Relaxed structures: Ta2W2O11

In Ta2W2O11, one Ta atom in 4 was replaced by V, Zr or Hf. All runs used one cell of 30 atoms, in which the atoms and the lattice relaxed.

V substituting for Ta in Ta2W2O11 (R-3m), 1 in 4, relaxed in r2SCAN+D3(BJ):
30
Lattice="-5.5804 0 0 2.7902 -4.8327 0 0 3.2218 16.7137" pbc="T T T"
O 0 -3.222 0.518
W -2.79 -1.611 1.411
O -2.79 -3.306 1.999
O -4.258 -0.764 1.999
O -1.323 -0.764 1.999
V 0 0 3.203
O 0 -1.545 4.106
O -4.242 0.772 4.106
O -1.338 0.772 4.106
Ta 0 -3.222 5.044
O -1.339 -2.449 6.349
O 1.339 -2.449 6.349
O -2.79 0.065 6.349
W -2.79 -1.611 6.976
O 0 0 7.877
O -2.79 -1.611 8.698
W 0 0 9.606
O 0 -1.67 10.236
O -4.134 0.835 10.236
O -1.446 0.835 10.236
Ta -2.79 1.611 11.557
O -2.79 -0.001 12.554
O -4.186 2.417 12.554
O -1.394 2.417 12.554
Ta -2.79 -1.611 13.571
O -1.446 -0.835 14.87
O 1.446 -0.835 14.87
O 0 1.669 14.87
W 0 0 15.51
O -2.79 1.611 16.396

V substituting for Ta in Ta2W2O11 (R-3m), 1 in 4, relaxed in rVV10:
30
Lattice="-5.6514 0 0 2.8257 -4.8943 0 0 3.2628 16.7717" pbc="T T T"
O 0 -3.263 0.554
W -2.826 -1.631 1.397
O -2.826 -3.349 1.988
O -4.313 -0.773 1.988
O -1.339 -0.773 1.988
V 0 0 3.208
O 0 -1.566 4.123
O -4.295 0.783 4.123
O -1.356 0.783 4.123
Ta 0 -3.263 5.074
O -1.355 -2.481 6.395
O 1.355 -2.481 6.395
O -2.826 0.067 6.395
W -2.826 -1.631 7.026
O 0 0 7.864
O -2.826 -1.631 8.772
W 0 0 9.617
O 0 -1.693 10.251
O -4.185 0.847 10.251
O -1.466 0.847 10.251
Ta -2.826 1.631 11.586
O -2.826 -0.001 12.595
O -4.24 2.448 12.595
O -1.412 2.448 12.595
Ta -2.826 -1.631 13.622
O -1.465 -0.846 14.935
O 1.465 -0.846 14.935
O 0 1.692 14.935
W 0 0 15.579
O -2.826 1.631 16.414

Zr substituting for Ta in Ta2W2O11 (R-3m), 1 in 4, spin-polarized, relaxed in r2SCAN+D3(BJ):
30
Lattice="-5.6857 0 0 2.8428 -4.924 0 0 3.2826 16.9462" pbc="T T T"
O 0 -3.283 0.328
W -2.843 -1.641 1.2
O -2.843 -3.303 1.846
O -4.282 -0.81 1.846
O -1.404 -0.81 1.846
Zr 0 0 3.148
O -1.386 -4.083 4.326
O 1.386 -4.083 4.326
O 0 -1.682 4.326
Ta 0 -3.283 5.332
O -1.383 -2.484 6.629
O 1.383 -2.484 6.629
O -2.843 0.044 6.629
W -2.843 -1.641 7.239
O 0 0 8.119
O -2.843 -1.641 8.962
W 0 0 9.84
O 0 -1.691 10.439
O -4.221 0.845 10.439
O -1.464 0.845 10.439
Ta -2.843 1.641 11.721
O -1.422 -2.462 12.695
O 1.422 -2.462 12.695
O -2.843 0 12.695
Ta -2.843 -1.641 13.676
O -1.464 -0.845 14.951
O 1.464 -0.845 14.951
O 0 1.69 14.951
W 0 0 15.553
O -2.843 1.641 16.415

Zr substituting for Ta in Ta2W2O11 (R-3m), 1 in 4, spin-polarized, relaxed in rVV10:
30
Lattice="-5.756 0 0 2.878 -4.9848 0 0 3.3232 16.9652" pbc="T T T"
O 0 -3.323 0.376
W -2.878 -1.662 1.187
O -2.878 -3.347 1.834
O -4.338 -0.819 1.834
O -1.418 -0.819 1.834
Zr 0 0 3.157
O -1.405 -4.134 4.327
O 1.405 -4.134 4.327
O 0 -1.701 4.327
Ta 0 -3.323 5.334
O -1.399 -2.516 6.655
O 1.399 -2.516 6.655
O -2.878 0.046 6.655
W -2.878 -1.662 7.267
O 0 0 8.078
O -2.878 -1.662 9.017
W 0 0 9.823
O 0 -1.713 10.427
O -4.272 0.857 10.427
O -1.484 0.857 10.427
Ta -2.878 1.662 11.723
O -1.439 -2.492 12.709
O 1.439 -2.492 12.709
O -2.878 0 12.709
Ta -2.878 -1.662 13.701
O -1.483 -0.856 14.99
O 1.483 -0.856 14.99
O 0 1.713 14.99
W 0 0 15.597
O -2.878 1.662 16.394

Hf substituting for Ta in Ta2W2O11 (R-3m), 1 in 4, spin-polarized, relaxed in r2SCAN+D3(BJ):
30
Lattice="-5.6805 0 0 2.8402 -4.9194 0 0 3.2796 16.919" pbc="T T T"
O 0 -3.28 0.342
W -2.84 -1.64 1.219
O -2.84 -3.304 1.862
O -4.281 -0.808 1.862
O -1.399 -0.808 1.862
Hf 0 0 3.143
O -1.388 -4.081 4.302
O 1.388 -4.081 4.302
O 0 -1.677 4.302
Ta 0 -3.28 5.304
O -1.381 -2.482 6.603
O 1.381 -2.482 6.603
O -2.84 0.045 6.603
W -2.84 -1.64 7.215
O 0 0 8.096
O -2.84 -1.64 8.938
W 0 0 9.818
O 0 -1.69 10.419
O -4.217 0.845 10.419
O -1.463 0.845 10.419
Ta -2.84 1.64 11.702
O -1.421 -2.459 12.678
O 1.421 -2.459 12.678
O -2.84 0 12.678
Ta -2.84 -1.64 13.66
O -1.463 -0.845 14.936
O 1.463 -0.845 14.936
O 0 1.689 14.936
W 0 0 15.54
O -2.84 1.64 16.407

Hf substituting for Ta in Ta2W2O11 (R-3m), 1 in 4, spin-polarized, relaxed in rVV10:
30
Lattice="-5.7518 0 0 2.8759 -4.9812 0 0 3.3208 16.9361" pbc="T T T"
O 0 -3.321 0.391
W -2.876 -1.66 1.199
O -2.876 -3.348 1.842
O -4.337 -0.817 1.842
O -1.415 -0.817 1.842
Hf 0 0 3.148
O -1.406 -4.133 4.305
O 1.406 -4.133 4.305
O 0 -1.697 4.305
Ta 0 -3.321 5.309
O -1.397 -2.514 6.631
O 1.397 -2.514 6.631
O -2.876 0.047 6.631
W -2.876 -1.66 7.244
O 0 0 8.056
O -2.876 -1.66 8.994
W 0 0 9.802
O 0 -1.713 10.407
O -4.269 0.856 10.407
O -1.483 0.856 10.407
Ta -2.876 1.66 11.703
O -1.438 -2.49 12.691
O 1.438 -2.49 12.691
O -2.876 0 12.691
Ta -2.876 -1.66 13.684
O -1.483 -0.856 14.975
O 1.483 -0.856 14.975
O 0 1.712 14.975
W 0 0 15.582
O -2.876 1.66 16.378
